Relaxed structures from a DFT study of Br on O's site in SnO2 (P42/mnm)

They can include metastable forms and reference structures, such as a clean host or a free molecule. Learned potentials proposed many of the starting structures, and made any amorphous part.

A periodic cell (BrO47Sn24, charge +1), relaxed in r2SCAN:
72
Lattice="9.5187 0 0 0 9.5187 0 0 0 9.6027" pbc="T T T"
O 8.472 0.768 1.581
O 3.841 0.949 1.599
Sn 7.137 2.351 1.601
O 5.684 3.822 1.624
O 1.058 3.972 1.626
O 3.823 5.635 1.609
O 8.561 5.657 1.607
Sn 2.399 7.115 1.608
Sn 7.066 7.072 1.642
O 0.906 8.547 1.598
O 5.674 8.586 1.603
Sn 2.596 2.557 1.745
O 1.458 1.499 3.148
Sn 0 0.006 3.187
Sn 4.772 0.003 3.208
O 6.202 1.473 3.218
O 8.126 3.258 3.169
Sn 0.013 4.777 3.206
Sn 4.803 4.791 3.231
O 1.45 6.249 3.222
O 6.205 6.233 3.243
O 8.083 8.035 3.182
O 3.314 8.076 3.182
O 3.393 3.334 3.352
O 3.798 0.893 4.799
O 8.609 0.922 4.798
Sn 2.319 2.323 4.799
Sn 7.174 2.392 4.799
O 0.932 3.834 4.799
O 5.777 3.887 4.799
O 3.862 5.73 4.799
O 8.576 5.663 4.799
Sn 2.394 7.173 4.798
Sn 7.183 7.175 4.799
O 5.704 8.604 4.799
O 0.954 8.652 4.798
O 3.393 3.335 6.245
Sn 0 0.006 6.409
Sn 4.772 0.003 6.391
O 1.458 1.499 6.45
O 6.201 1.474 6.38
O 8.129 3.256 6.429
Sn 0.013 4.777 6.393
Sn 4.803 4.79 6.368
O 6.205 6.232 6.354
O 1.449 6.251 6.375
O 8.083 8.034 6.415
O 3.314 8.075 6.415
Sn 2.596 2.557 7.853
O 8.471 0.766 8.015
O 3.841 0.95 7.998
Sn 7.138 2.35 7.997
O 5.683 3.821 7.974
O 1.06 3.975 7.972
O 3.823 5.635 7.989
O 8.56 5.656 7.991
Sn 2.399 7.115 7.989
Sn 7.066 7.072 7.955
O 0.907 8.548 7.999
O 5.674 8.586 7.996
O 6.186 1.468 9.601
Br 1.051 1.707 9.6
O 3.38 3.295 9.6
O 8.07 3.306 9.6
Sn 4.797 4.748 9.6
Sn 0.004 4.794 9.6
O 6.162 6.193 9.6
O 1.416 6.278 9.6
O 7.918 7.862 9.6
O 3.306 8.061 9.6
Sn 9.319 9.151 9.599
Sn 4.762 9.507 9.6

A periodic cell (BrO95Sn48, charge +1), relaxed in r2SCAN:
144
Lattice="-9.5187 -9.5187 0 9.5187 -9.5187 0 0 -9.5187 9.6027" pbc="T T T"
Br 1.079 -17.37 0
O -1.427 -15.75 0
Sn 0.015 -14.254 0
O 6.161 -12.868 0
O -3.307 -12.826 0
O 1.459 -12.809 0
O -1.458 -10.981 0
O 3.32 -11.011 0
O -6.239 -10.948 0
Sn -4.756 -9.517 0
Sn 0 -9.527 0
Sn 4.75 -9.541 0
O -3.323 -8.053 0
O 1.453 -8.068 0
O 6.2 -8.076 0
O -6.162 -6.227 0
O -1.481 -6.215 0
O 3.316 -6.22 0
Sn -4.756 -4.767 0
Sn -0.016 -4.772 0
Sn 4.779 -4.778 0
O 1.414 -3.281 0
O -1.61 -1.665 0
Sn -0.223 -0.368 0
O -1.042 -18.27 1.589
Sn -2.384 -16.69 1.596
O -3.816 -15.212 1.596
O 1.045 -15.091 1.64
O -5.676 -13.363 1.585
O -0.926 -13.365 1.6
O 3.811 -13.403 1.631
Sn -7.13 -11.924 1.599
Sn -2.383 -11.904 1.593
Sn 2.38 -11.909 1.611
O -8.631 -10.503 1.601
O 0.927 -10.452 1.596
O 5.672 -10.475 1.605
O -3.843 -10.441 1.598
O -5.677 -8.565 1.612
O -0.937 -8.605 1.594
O 3.833 -8.608 1.595
Sn -2.386 -7.148 1.608
Sn 2.386 -7.141 1.584
O -3.864 -5.704 1.632
O 0.926 -5.684 1.591
O -0.959 -3.866 1.608
Sn 7.06 -11.981 1.652
Sn 2.581 -16.491 1.77
O -1.453 -20.529 3.2
Sn -0.001 -19.034 3.197
O -3.316 -17.582 3.206
O 1.472 -17.542 3.197
O -1.404 -15.783 3.172
O -6.211 -15.745 3.18
Sn -4.753 -14.286 3.184
Sn 0.002 -14.27 3.211
O -8.063 -12.831 3.198
O -3.301 -12.819 3.188
O 1.445 -12.801 3.225
O -6.226 -10.962 3.183
O -1.448 -10.975 3.182
O 3.314 -10.987 3.205
Sn -4.752 -9.529 3.211
Sn -0.003 -9.53 3.191
Sn 4.758 -9.525 3.199
O -3.309 -8.065 3.214
O 1.438 -8.078 3.156
O -1.453 -6.225 3.204
Sn 0.003 -4.768 3.197
Sn 4.793 -14.252 3.251
O 6.205 -12.829 3.26
O 3.381 -15.703 3.377
Sn 2.345 -7.178 4.734
Sn -2.358 -21.405 4.829
O 0.932 -19.945 4.794
O -0.918 -18.121 4.802
O 3.814 -18.136 4.808
Sn -2.367 -16.662 4.791
O -3.791 -15.184 4.767
O 0.925 -15.212 4.811
O 5.727 -15.185 4.836
O -0.933 -13.368 4.802
O 8.586 -13.368 4.801
O -5.67 -13.334 4.767
O 3.849 -13.334 4.836
Sn -7.137 -11.892 4.79
Sn -2.358 -11.886 4.773
Sn 2.382 -11.892 4.812
O -3.829 -10.448 4.803
O 0.932 -10.426 4.809
O 5.69 -10.448 4.8
O -0.918 -8.603 4.801
O 3.814 -8.618 4.795
Sn -2.367 -7.143 4.811
O 0.925 -5.693 4.791
Sn 2.345 -16.697 4.869
O -6.137 -15.703 6.225
O -3.314 -12.829 6.342
Sn 0.002 -23.789 6.391
O 1.445 -22.32 6.378
O -1.448 -20.494 6.42
O 3.314 -20.506 6.398
Sn -4.752 -19.048 6.392
Sn -0.003 -19.049 6.412
Sn 4.758 -19.043 6.404
O -3.31 -17.584 6.388
O 1.438 -17.596 6.447
O 6.203 -17.583 6.397
O 8.114 -15.783 6.431
O -1.453 -15.743 6.398
O 3.308 -15.745 6.423
Sn -4.726 -14.252 6.352
Sn 0.003 -14.287 6.405
Sn 4.766 -14.286 6.419
O 1.456 -12.831 6.405
O 6.217 -12.819 6.415
O -1.453 -11.01 6.402
O 3.292 -10.962 6.42
Sn -0.001 -9.515 6.406
O 1.472 -8.024 6.406
Sn -6.938 -16.491 7.833
O 1.045 -24.611 7.962
O -0.926 -22.884 8.003
O 3.811 -22.921 7.972
Sn -2.383 -21.423 8.009
Sn 2.38 -21.428 7.992
O -3.843 -19.96 8.005
O 0.927 -19.971 8.007
O 5.672 -19.994 7.997
O 8.478 -18.268 8.014
O -5.677 -18.083 7.991
O -0.937 -18.123 8.008
O 3.834 -18.127 8.008
Sn -2.386 -16.666 7.995
Sn 2.386 -16.66 8.018
Sn 7.134 -16.69 8.006
O -3.864 -15.223 7.97
O 0.926 -15.202 8.012
O 5.703 -15.212 8.007
O -0.959 -13.384 7.995
O 3.842 -13.364 8.018
Sn -2.458 -11.981 7.95
Sn 2.388 -11.924 8.004
O 0.887 -10.504 8.002

A periodic cell (BrO47Sn24, charge +1), relaxed in HSE06:
72
Lattice="9.5187 0 0 0 9.5187 0 0 0 9.6027" pbc="T T T"
O 8.48 0.771 1.585
O 3.848 0.955 1.603
Sn 7.139 2.355 1.603
O 5.681 3.828 1.623
O 1.05 3.968 1.628
O 3.825 5.637 1.612
O 8.566 5.653 1.603
Sn 2.396 7.12 1.608
Sn 7.066 7.069 1.64
O 0.895 8.548 1.594
O 5.673 8.589 1.6
Sn 2.592 2.557 1.74
Sn 0.002 0.005 3.186
Sn 4.771 0.001 3.206
O 1.466 1.502 3.152
O 6.205 1.474 3.215
O 8.12 3.254 3.174
Sn 0.012 4.773 3.204
Sn 4.804 4.792 3.23
O 1.453 6.249 3.22
O 6.21 6.234 3.24
O 8.078 8.031 3.181
O 3.31 8.073 3.184
O 3.387 3.33 3.341
O 3.804 0.891 4.798
O 8.613 0.916 4.799
Sn 2.32 2.322 4.799
Sn 7.169 2.388 4.799
O 0.93 3.836 4.799
O 5.772 3.888 4.799
O 3.867 5.724 4.799
O 8.583 5.661 4.798
Sn 2.393 7.167 4.799
Sn 7.184 7.175 4.799
O 5.702 8.606 4.799
O 0.948 8.65 4.799
O 3.387 3.331 6.256
Sn 0.002 0.005 6.412
Sn 4.771 0.001 6.391
O 1.466 1.502 6.446
O 6.204 1.475 6.383
O 8.121 3.253 6.423
Sn 0.012 4.773 6.393
Sn 4.805 4.792 6.367
O 6.21 6.234 6.358
O 1.452 6.251 6.378
O 8.078 8.031 6.416
O 3.31 8.072 6.413
Sn 2.592 2.557 7.858
O 8.479 0.77 8.013
O 3.848 0.955 7.995
Sn 7.139 2.355 7.995
O 5.68 3.828 7.975
O 1.051 3.97 7.97
O 3.825 5.637 7.986
O 8.566 5.652 7.993
Sn 2.396 7.12 7.99
Sn 7.066 7.069 7.958
O 0.896 8.549 8.005
O 5.673 8.589 7.998
O 6.195 1.472 9.6
Br 1.046 1.702 9.6
O 3.378 3.302 9.6
O 8.072 3.297 9.6
Sn 0.006 4.786 9.6
Sn 4.795 4.754 9.6
O 6.164 6.193 9.6
O 1.423 6.274 9.6
O 7.924 7.866 9.6
O 3.303 8.064 9.6
Sn 9.31 9.156 9.6
Sn 4.761 9.515 9.6

A periodic cell (BrO47Sn24, net moment 1 μB), relaxed in HSE06:
72
Lattice="9.5187 0 0 0 9.5187 0 0 0 9.6027" pbc="T T T"
O 8.472 0.775 1.59
O 3.839 0.958 1.605
Sn 7.134 2.357 1.602
O 5.683 3.835 1.621
O 1.048 3.972 1.628
O 3.817 5.641 1.612
O 8.554 5.654 1.61
Sn 2.391 7.122 1.607
Sn 7.06 7.071 1.643
O 0.895 8.552 1.593
O 5.672 8.592 1.601
Sn 2.593 2.566 1.751
Sn 4.766 0.003 3.207
Sn 9.513 0.007 3.188
O 1.457 1.505 3.156
O 6.194 1.479 3.216
O 8.118 3.258 3.174
Sn 0.006 4.776 3.205
Sn 4.801 4.796 3.23
O 6.199 6.24 3.242
O 1.445 6.253 3.22
O 8.076 8.032 3.184
O 3.311 8.072 3.184
O 3.395 3.337 3.35
O 3.795 0.892 4.8
O 8.602 0.918 4.8
Sn 2.318 2.327 4.799
Sn 7.165 2.39 4.799
O 0.931 3.841 4.798
O 5.773 3.894 4.797
O 3.858 5.728 4.8
O 8.575 5.666 4.8
Sn 2.387 7.17 4.799
Sn 7.179 7.178 4.799
O 5.703 8.613 4.798
O 0.949 8.653 4.797
O 3.395 3.336 6.247
Sn 4.766 0.004 6.391
Sn 9.513 0.007 6.41
O 1.458 1.505 6.442
O 6.194 1.48 6.382
O 8.118 3.257 6.424
Sn 0.006 4.776 6.392
Sn 4.801 4.796 6.368
O 6.199 6.24 6.356
O 1.444 6.254 6.377
O 8.076 8.031 6.414
O 3.311 8.072 6.413
Sn 2.592 2.566 7.846
O 8.472 0.774 8.011
O 3.838 0.957 7.996
Sn 7.134 2.357 7.996
O 5.683 3.835 7.974
O 1.049 3.973 7.967
O 3.817 5.64 7.987
O 8.554 5.654 7.991
Sn 2.391 7.122 7.99
Sn 7.059 7.071 7.955
O 0.896 8.552 8.002
O 5.672 8.592 7.995
O 6.184 1.474 9.6
Br 1.066 1.697 9.6
O 3.374 3.299 9.6
O 8.071 3.299 9.6
Sn 4.787 4.753 9.6
Sn 9.517 4.793 9.6
O 6.153 6.196 9.6
O 1.414 6.278 9.6
O 7.917 7.855 9.6
O 3.302 8.065 9.6
Sn 9.303 9.154 9.6
Sn 4.756 9.517 9.6

A periodic cell (BrO47Sn24, charge +1), relaxed in DD-RSH-CAM:
72
Lattice="9.5187 0 0 0 9.5187 0 0 0 9.6027" pbc="T T T"
O 8.492 0.78 1.591
O 3.862 0.963 1.605
Sn 7.137 2.358 1.603
O 5.678 3.833 1.619
O 1.036 3.957 1.632
O 3.832 5.645 1.612
O 8.572 5.653 1.602
Sn 2.393 7.122 1.607
Sn 7.065 7.066 1.642
O 0.876 8.539 1.593
O 5.668 8.588 1.599
Sn 2.592 2.557 1.747
Sn 4.772 0 3.207
Sn 9.518 0.001 3.191
O 1.479 1.5 3.163
O 6.211 1.472 3.213
O 8.106 3.262 3.177
Sn 0.011 4.773 3.206
Sn 4.806 4.793 3.228
O 1.46 6.247 3.218
O 6.214 6.231 3.238
O 8.067 8.03 3.183
O 3.304 8.072 3.185
O 3.384 3.337 3.334
O 3.818 0.897 4.799
O 8.614 0.915 4.799
Sn 2.33 2.329 4.799
Sn 7.165 2.385 4.799
O 0.929 3.839 4.799
O 5.76 3.886 4.799
O 3.874 5.722 4.799
O 8.591 5.666 4.799
Sn 2.392 7.162 4.799
Sn 7.182 7.173 4.799
O 0.939 8.641 4.799
O 5.696 8.604 4.799
O 3.385 3.337 6.263
Sn 4.772 0 6.39
Sn 9.518 0.001 6.407
O 1.479 1.5 6.434
O 6.21 1.473 6.385
O 8.106 3.261 6.42
Sn 0.011 4.773 6.392
Sn 4.805 4.793 6.37
O 1.46 6.248 6.38
O 6.214 6.231 6.36
O 8.067 8.03 6.414
O 3.304 8.072 6.413
Sn 2.592 2.557 7.851
O 8.491 0.779 8.007
O 3.862 0.963 7.992
Sn 7.137 2.358 7.995
O 5.678 3.833 7.979
O 1.036 3.959 7.966
O 3.832 5.645 7.985
O 8.571 5.653 7.995
Sn 2.393 7.122 7.99
Sn 7.065 7.066 7.956
O 0.877 8.54 8.005
O 5.668 8.588 7.998
O 6.206 1.467 9.6
Br 1.077 1.692 9.6
O 3.367 3.306 9.6
O 8.078 3.289 9.6
Sn 0.009 4.785 9.6
Sn 4.788 4.758 9.6
O 6.169 6.189 9.6
O 1.437 6.263 9.6
O 7.918 7.864 9.6
O 3.296 8.07 9.6
Sn 9.294 9.16 9.6
Sn 4.763 9.518 9.6

A periodic cell (BrO47Sn24, net moment 1 μB), relaxed in DD-RSH-CAM:
72
Lattice="9.5187 0 0 0 9.5187 0 0 0 9.6027" pbc="T T T"
O 8.484 0.786 1.592
O 3.859 0.971 1.609
Sn 7.134 2.363 1.604
O 5.677 3.837 1.619
O 1.031 3.953 1.632
O 3.827 5.652 1.615
O 8.564 5.657 1.606
Sn 2.388 7.124 1.607
Sn 7.058 7.066 1.643
O 0.869 8.533 1.591
O 5.664 8.588 1.6
Sn 2.594 2.568 1.752
Sn 4.768 0.004 3.207
Sn 9.513 0.006 3.189
O 1.476 1.501 3.158
O 6.205 1.475 3.214
O 8.102 3.269 3.18
Sn 0.006 4.776 3.206
Sn 4.802 4.798 3.23
O 1.455 6.247 3.219
O 6.207 6.234 3.245
O 8.063 8.037 3.181
O 3.3 8.079 3.185
O 3.385 3.346 3.347
O 3.813 0.903 4.8
O 8.606 0.918 4.8
Sn 2.321 2.328 4.799
Sn 7.162 2.389 4.799
O 0.927 3.841 4.798
O 5.759 3.889 4.798
O 3.866 5.732 4.8
O 8.586 5.673 4.8
Sn 2.385 7.167 4.799
Sn 7.182 7.181 4.799
O 0.933 8.64 4.797
O 5.694 8.607 4.798
O 3.385 3.346 6.251
Sn 4.768 0.005 6.391
Sn 9.513 0.005 6.408
O 1.476 1.501 6.44
O 6.204 1.476 6.384
O 8.102 3.269 6.418
Sn 0.006 4.776 6.392
Sn 4.802 4.798 6.368
O 1.454 6.248 6.379
O 6.207 6.234 6.353
O 8.063 8.037 6.417
O 3.301 8.079 6.412
Sn 2.593 2.568 7.847
O 8.484 0.785 8.008
O 3.857 0.97 7.992
Sn 7.134 2.363 7.994
O 5.678 3.837 7.976
O 1.031 3.953 7.962
O 3.827 5.652 7.985
O 8.563 5.657 7.995
Sn 2.388 7.124 7.99
Sn 7.057 7.066 7.955
O 0.869 8.534 8.003
O 5.664 8.588 7.995
Sn 4.758 0.002 9.6
O 6.2 1.467 9.6
Br 1.091 1.664 9.6
O 3.364 3.317 9.6
O 8.078 3.288 9.6
Sn 0.002 4.785 9.6
Sn 4.783 4.762 9.6
O 6.161 6.191 9.6
O 1.436 6.255 9.6
O 7.906 7.857 9.6
O 3.289 8.077 9.6
Sn 9.279 9.157 9.6
